Relaxed structures: Al3BAs4

One point defect at a time was put into Al3BAs4: As-on-B antisite; As vacancy (site 4 of 4); Al vacancy (site 3 of 3). The perfect cell has 32 atoms. Its lattice was held, and the atoms relaxed.

A neutral As-on-B antisite in Al3BAs4 (R3m), 32-atom cell, relaxed in PBEsol (GPAW):
{"group": "R3m", "cell": {"a": 7.722, "c": 38.394}, "sites": [["Al", "3a", 0, 0, 0.1941], ["Al", "3a", 0, 0, 0.4342], ["Al", "3a", 0, 0, 0.686], ["Al", "9b", 0.0108, 0.5054, 0.1906], ["Al", "9b", 0.1672, 0.3344, 0.7723], ["Al", "9b", 0.1684, 0.3368, 0.0168], ["As", "3a", 0, 0, 0.2581], ["As", "3a", 0, 0, 0.4968], ["As", "3a", 0, 0, 0.7495], ["As", "3a", 0, 0, 0.9317], ["As", "3a", 0, 0, 0.9952], ["As", "9b", 0.0048, 0.5024, 0.747], ["As", "9b", 0.0535, 0.5267, 0.2546], ["As", "9b", 0.1674, 0.3348, 0.8363], ["As", "9b", 0.169, 0.338, 0.3272], ["B", "9b", 0.1733, 0.3466, 0.2734]]}

A neutral As vacancy (site 4 of 4) in Al3BAs4 (R3m), 32-atom cell, relaxed in PBEsol (GPAW):
{"group": "R3m", "cell": {"a": 7.722, "c": 38.394}, "sites": [["Al", "3a", 0, 0, 0.1902], ["Al", "3a", 0, 0, 0.4369], ["Al", "3a", 0, 0, 0.6907], ["Al", "9b", 0.0285, 0.5142, 0.4352], ["Al", "9b", 0.1667, 0.3334, 0.5249], ["Al", "9b", 0.1675, 0.335, 0.0169], ["As", "3a", 0, 0, 0.2568], ["As", "3a", 0, 0, 0.501], ["As", "3a", 0, 0, 0.9935], ["As", "9b", 0.0017, 0.5009, 0.2563], ["As", "9b", 0.003, 0.5015, 0.7473], ["As", "9b", 0.0039, 0.502, 0.4998], ["As", "9b", 0.1704, 0.3407, 0.3279], ["B", "3a", 0, 0, 0.9396], ["B", "9b", 0.1703, 0.3405, 0.2731]]}

A neutral Al vacancy (site 3 of 3) in Al3BAs4 (R3m), 32-atom cell, spin-polarized, relaxed in PBEsol (GPAW):
{"group": "R3m", "cell": {"a": 7.722, "c": 38.394}, "sites": [["Al", "3a", 0, 0, 0.1842], ["Al", "3a", 0, 0, 0.6909], ["Al", "9b", 0.0135, 0.5067, 0.6905], ["Al", "9b", 0.1672, 0.3344, 0.5196], ["Al", "9b", 0.1705, 0.341, 0.2699], ["As", "3a", 0, 0, 0.2478], ["As", "3a", 0, 0, 0.4937], ["As", "3a", 0, 0, 0.7556], ["As", "3a", 0, 0, 0.9945], ["As", "9b", 0.0014, 0.5007, 0.7557], ["As", "9b", 0.0018, 0.5009, 0.4932], ["As", "9b", 0.0029, 0.5014, 0.001], ["As", "9b", 0.187, 0.374, 0.5831], ["B", "3a", 0, 0, 0.4394], ["B", "9b", 0.1667, 0.3335, 0.7725]]}
